Relaxed structures: MgZnO2

Films of MgZnO2 with (11-20) faces were cut to different thicknesses. Each has the bulk's composition, and bare surfaces. Indices refer to the conventional cell of the ordered crystal (R3m). On the cubic axes of the simpler crystal in which Mg and Zn aren't told apart, (11-20) is of the type {110}. The in-plane lattice was held at the bulk's, and all atoms relaxed.

The (11-20) surface of MgZnO2 (R3m), 4.8 Å film, relaxed in LDA (VASP):
24
Lattice="10.5476 -0.0006 0 -0.9679 5.4498 0 0 0 16.1949" pbc="T T F"
O 7.186 0.324 6.483
O 4.272 1.645 6.506
O 9.094 4.371 6.528
Mg 2.429 1.393 6.613
Mg -0.488 2.774 6.596
O 1.363 2.915 6.553
Zn 5.365 0.195 6.726
Zn 7.273 4.287 6.716
O 1.921 0.245 8.097
Zn 7.643 1.361 8.097
O 9.553 1.648 8.097
Zn 4.745 2.686 8.097
O 6.668 3.039 8.097
Mg 1.891 3.987 8.097
O 3.811 4.382 8.097
Mg 9.582 5.423 8.097
Zn 5.365 0.195 9.469
Zn 7.273 4.287 9.479
Mg 2.429 1.393 9.582
Mg -0.488 2.774 9.599
O 1.363 2.915 9.642
O 7.186 0.324 9.712
O 4.272 1.645 9.689
O 9.094 4.371 9.667

The (11-20) surface of MgZnO2 (R3m), 6.4 Å film, relaxed in LDA (VASP):
32
Lattice="10.5476 -0.0006 0 -0.9679 5.4498 0 0 0 17.7923" pbc="T T F"
O 7.187 0.326 6.493
O 4.277 1.627 6.492
O 1.364 2.93 6.547
O 9.089 4.385 6.535
Mg 2.431 1.412 6.634
Mg -0.487 2.796 6.591
Zn 5.374 0.19 6.809
Zn 7.274 4.294 6.773
Zn 4.764 2.696 8.006
Mg 1.896 4.019 8.043
O 1.917 0.273 8.099
Zn 7.668 1.37 8.052
O 9.577 1.685 8.093
O 6.679 3.044 8.112
O 3.813 4.38 8.123
Mg 9.573 5.44 8.077
O 7.163 0.319 9.681
Mg 2.38 1.294 9.749
O 4.297 1.655 9.669
Mg 10.057 2.716 9.715
O 1.433 2.998 9.693
Zn 7.184 4.095 9.74
O 9.093 4.41 9.7
Zn 4.28 5.421 9.787
Zn 7.758 1.569 11.019
Zn 4.89 2.915 10.984
Mg -0.003 0.071 11.202
O 1.848 0.205 11.245
Mg 1.947 4.137 11.158
O 9.573 1.66 11.258
O 6.703 3.051 11.3
O 3.793 4.352 11.3

The (11-20) surface of MgZnO2 (R3m), 8.0 Å film, relaxed in LDA (VASP):
40
Lattice="10.5476 -0.0006 0 -0.9679 5.4498 0 0 0 19.3897" pbc="T T F"
O 7.196 0.336 6.496
O 4.279 1.651 6.511
O 1.361 2.939 6.547
O 9.09 4.383 6.525
Mg 2.434 1.426 6.622
Mg -0.49 2.792 6.588
Zn 5.382 0.213 6.782
Zn 7.274 4.295 6.759
O 1.915 0.283 8.087
Zn 7.668 1.363 8.083
O 9.578 1.679 8.09
Zn 4.767 2.698 8.056
O 6.686 3.044 8.104
Mg 1.891 4.026 8.051
O 3.812 4.389 8.096
Mg 9.573 5.437 8.07
O 7.182 0.327 9.695
Mg 2.388 1.315 9.695
O 4.309 1.68 9.695
Mg 10.042 2.706 9.695
O 1.429 3.024 9.695
Zn 7.192 4.083 9.695
O 9.112 4.426 9.695
Zn 4.292 5.425 9.695
O 1.915 0.283 11.302
Zn 7.668 1.363 11.306
O 9.578 1.679 11.3
Zn 4.767 2.698 11.334
O 6.686 3.044 11.286
Mg 1.891 4.026 11.338
O 3.812 4.389 11.294
Mg 9.573 5.437 11.319
Zn 5.382 0.213 12.608
Zn 7.274 4.295 12.63
Mg 2.434 1.426 12.768
Mg -0.49 2.792 12.802
O 1.361 2.939 12.843
O 7.196 0.336 12.893
O 4.279 1.651 12.879
O 9.09 4.383 12.865
